Relaxed structures: Hf2Ti2Cr3N7

The amount of C in Hf2Ti2Cr3N7 was varied, by putting it in place of one N atom (site 6 of 7) in cells of 42 and 14 atoms. In each cell the atoms and the lattice relaxed.

C substituting for N (site 6 of 7) in Hf2Ti2Cr3N7 (R3m), 4.76% C, spin-polarized, relaxed in r2SCAN (doubtful):
42
Lattice="-4.6118 -2.6623 -0.0006 -4.6121 2.6628 -0.0011 1.5343 -0.8858 -16.9195" pbc="T T T"
N -3.077 -1.774 -15.659
N -4.614 0.89 -15.66
N -1.541 0.889 -15.659
Ti -6.179 -0.014 -14.439
Ti -3.077 0.033 -14.438
Ti 0.026 -0.015 -14.438
N -4.614 -0.886 -13.21
N -1.54 -0.886 -13.209
C -3.077 1.777 -13.197
Cr -3.077 -1.776 -12.12
Cr -4.613 0.89 -12.121
Cr -1.542 0.89 -12.121
N -6.155 -0.002 -10.898
N -3.076 0.007 -10.897
N 0.004 -0.002 -10.897
Hf -4.613 -0.887 -9.64
Hf -1.538 -0.887 -9.64
Hf -3.076 1.776 -9.625
N -3.076 -1.772 -8.335
N -4.615 0.887 -8.335
N -1.537 0.887 -8.335
Cr -6.15 0.001 -7.144
Cr -3.076 0 -7.144
Cr -0.001 0.001 -7.143
N -4.613 -0.886 -6.059
N -1.539 -0.887 -6.058
N -3.076 1.776 -6.059
Ti -3.079 -1.773 -4.851
Ti -4.616 0.891 -4.851
Ti -1.542 0.89 -4.851
N -6.15 0.001 -3.652
N -3.075 0 -3.651
N -0.001 0.001 -3.65
Cr -4.612 -0.886 -2.576
Cr -1.538 -0.888 -2.576
Cr -3.074 1.775 -2.577
N -3.073 -1.774 -1.371
N -4.612 0.886 -1.371
N -1.539 0.888 -1.371
Hf 0 0 -0.057
Hf -6.149 0 -0.039
Hf -3.075 0 -0.039

C substituting for N (site 6 of 7) in Hf2Ti2Cr3N7 (R3m), 4.76% C, spin-polarized, relaxed in PBEsol:
42
Lattice="-4.5965 -2.6534 0.0003 -4.5968 2.654 0.0005 1.5337 -0.8855 -16.4408" pbc="T T T"
N -3.063 -1.772 -15.217
N -4.594 0.885 -15.217
N -1.532 0.885 -15.217
Ti -3.063 0.015 -13.95
Ti 0.015 -0.009 -13.95
Ti -6.141 -0.008 -13.95
N -4.595 -0.885 -12.812
N -1.531 -0.885 -12.812
C -3.063 1.769 -12.783
Cr -3.063 -1.765 -11.813
Cr -4.599 0.882 -11.813
Cr -1.527 0.882 -11.813
N -6.13 -0.001 -10.609
N -3.064 0.002 -10.61
N 0.002 -0.001 -10.61
Hf -4.596 -0.885 -9.352
Hf -1.532 -0.885 -9.352
Hf -3.064 1.769 -9.343
N -3.064 -1.767 -8.066
N -4.598 0.884 -8.066
N -1.53 0.883 -8.067
Cr -6.128 0 -6.942
Cr -3.064 0 -6.942
Cr 0 0 -6.942
N -4.596 -0.885 -5.881
N -1.532 -0.885 -5.882
N -3.064 1.769 -5.881
Ti -3.063 -1.77 -4.719
Ti -4.595 0.884 -4.719
Ti -1.531 0.884 -4.719
N -6.128 0 -3.548
N -3.064 0 -3.548
N 0 0 -3.549
Cr -4.597 -0.885 -2.49
Cr -1.531 -0.884 -2.49
Cr -3.065 1.77 -2.491
N -3.062 -1.768 -1.372
N -4.597 0.882 -1.371
N -1.535 0.886 -1.371
Hf -6.129 0 -0.094
Hf -3.064 0 -0.095
Hf 0 0 -0.11

C substituting for N (site 6 of 7) in Hf2Ti2Cr3N7 (R3m), 14.3% C, spin-polarized, relaxed in r2SCAN (doubtful):
14
Lattice="-3.0905 0 0 1.5452 -2.6764 0 1.5452 0.8921 16.8729" pbc="T T T"
N -1.545 -0.892 1.2
Ti 0 -1.784 2.523
C 0 0 3.708
Cr -1.545 -0.892 4.725
N 0 -1.784 6.064
Hf 0 0 7.262
N 1.545 -0.892 8.567
Cr 0 -1.784 9.766
N 0 0 10.841
Ti 1.545 -0.892 12.037
N 0 -1.784 13.241
Cr 0 0 14.307
N 1.545 -0.892 15.512
Hf 0 -1.784 16.794

C substituting for N (site 6 of 7) in Hf2Ti2Cr3N7 (R3m), 14.3% C, spin-polarized, relaxed in PBEsol:
14
Lattice="-3.0732 0 0 1.5366 -2.6615 0 1.5366 0.8872 16.4799" pbc="T T T"
N -1.537 -0.887 1.176
Ti 0 -1.774 2.471
C 0 0 3.655
Cr -1.537 -0.887 4.615
N 0 -1.774 5.908
Hf 0 0 7.116
N 1.537 -0.887 8.411
Cr 0 -1.774 9.545
N 0 0 10.596
Ti 1.537 -0.887 11.75
N 0 -1.774 12.921
Cr 0 0 13.975
N 1.537 -0.887 15.096
Hf 0 -1.774 16.364
